Sr2CdPbTe4 (P2/m)

This crystal was modelled from Sr2CaPbTe4 (P2/m) by replacing Ca by Cd.

How was it computed?
The geometry is from r2SCAN (our DFT code, 500 eV cutoff) under symmetry constraints. Single-point runs followed with G0W0@PBEsol (VASP) and the hybrid HISS+SOC (our DFT code). Values from PBEsol (our DFT code) follow a separate relaxation.

Computing times, on virtual CPUs of a shared AMD EPYC server
Method | k-points | One run
r2SCAN (our DFT code) | 4×6×4 | 91 s on 1 CPU
PBEsol (our DFT code) | 4×6×4 | 56 s on 1 CPU
r2SCAN+rVV10 (VASP) | 4×6×4 | not given
HSE06 (our DFT code) | 2×3×2 | 56 s on 1 CPU
HISS+SOC (our DFT code) | 2×3×2 | 4.1 min on 2 CPUs
G0W0@PBEsol (VASP) | 2×4×2 | not given
One run is the wall time to compute the 8-atom cell from scratch, at fixed geometry with those k-points, plus any analysis of its bands, orbitals and charges, which differs between methods.

The G0W0@PBEsol gap is rough, as its basis and k-mesh aren't fully converged. HISS is a doubly range-separated hybrid on PBE, with exact exchange only at middle range.

Where are the atoms?
The crystal is monoclinic (P2/m). Its primitive cell in fractional coordinates:
a, b, c = 7.991, 4.61, 8.017 Å; α, β, γ = 90°, 109.65°, 90°
Cd 0.5 0.5 0
Sr 0 0 0
Sr 0 0.5 0.5
Te 0.2717 0 0.7674
Te 0.7283 0 0.2326
Te 0.2606 0.5 0.246
Te 0.7394 0.5 0.754
Pb 0.5 0 0.5

Sr has 6 Te at 3.28 to 3.39 Å; Cd has 6 Te at 3.14 to 3.18 Å.

What is known of its stability?
At 0 K, r2SCAN finds no imaginary vibration at the zone centre.

What does the calculation predict?
Band gap (eV): r2SCAN gives 1.28, G0W0@PBEsol gives 1.54, PBEsol gives 0.89, HISS+SOC gives 1.62
Formation energy (eV/atom): r2SCAN gives −1.194, PBEsol gives −0.969
Volume per atom (Å³): r2SCAN gives 34.76, PBEsol gives 33.34
Mean static permittivity: r2SCAN gives 32.6
Bulk modulus (GPa): PBEsol gives 41
Harmonic-mean electron mass (m_e): r2SCAN gives 0.288, PBEsol gives 0.262
Mean electronic permittivity: r2SCAN gives 8.40

In r2SCAN the gap is indirect; the valence edge is mainly Te p.